Cubic Ti5Rh3 from first principles

The starting structure is a calculated one, made by putting other elements into a structure from the Materials Project or the Crystallography Open Database and relaxing it with the learned potential PET-OMat.

The geometry is from r2SCAN (our DFT code, 500 eV cutoff) under symmetry constraints. Single-point runs followed with the hybrid HSE06 (our DFT code). Values from PBEsol (our DFT code) follow a separate relaxation.

Computing times, on virtual CPUs of a shared AMD EPYC server
Method | k-points | One run
r2SCAN (our DFT code) | 8×8×8 | 36 s on 1 CPU
r2SCAN (VASP) | 8×8×8 | not given
PBEsol (our DFT code) | 8×8×8 | 19 s on 1 CPU
r2SCAN+rVV10 (VASP) | 8×8×8 | not given
TM (VASP) | 8×8×8 | not given
HSE06 (our DFT code) | 7×7×7 | 94 s on 6 CPUs
HSE12 (our DFT code) | 7×7×7 | 70 s on 6 CPUs
One run is the wall time to compute the 8-atom cell from scratch, at fixed geometry with those k-points, plus any analysis of its bands, orbitals and charges, which differs between methods.

The resistivity is only the part that phonons cause in a perfect, ordered crystal, by the Boltzmann equation with harmonic phonons and no thermal expansion. In tests, half of 74 compounds measured 1.1 to 2 times r2SCAN's value, or 1.2 to 2.1 times PBEsol's, in part from their defects. A quarter measured more, carbides often several times as much, and a few about a third less than was computed. With a mean free path under about 3 nm a real metal's resistivity begins to saturate. That is left out, and may be why PBEsol puts titanium's and vanadium's about 25% high. HSE06 tends to make a metal's bands too wide and its moments too large, so a GGA is often nearer to measurement. The density of states is a broadened average over interpolated bands, and can be 20% or more from the value at the Fermi level itself.

Property | Method and value
Formation energy (eV/atom) | r2SCAN gives −0.650, PBEsol gives −0.628
Volume per atom (Å³) | r2SCAN gives 14.94, PBEsol gives 14.60
Resistivity from phonons at 300 K (mean over directions), in μΩ cm | PBEsol gives 49.0
Bulk modulus (GPa) | PBEsol gives 186
Density of states at E_F (states/eV per atom) | r2SCAN gives 1.13, HSE06 gives 0.94, PBEsol gives 1.10
Shear modulus (GPa) | PBEsol gives 52

It has no band gap in r2SCAN, and the states at the Fermi level are mainly Ti d. It has none in HSE06 or HSE12 either.

At 0 K, PBEsol finds no imaginary vibration in a supercell of 64 atoms.

Cubic, Im-3m (No. 229), with a = 6.206 Å
Ti 2a (0, 0, 0), 8c (1/4, 1/4, 1/4)
Rh 6b (0, 0, 1/2)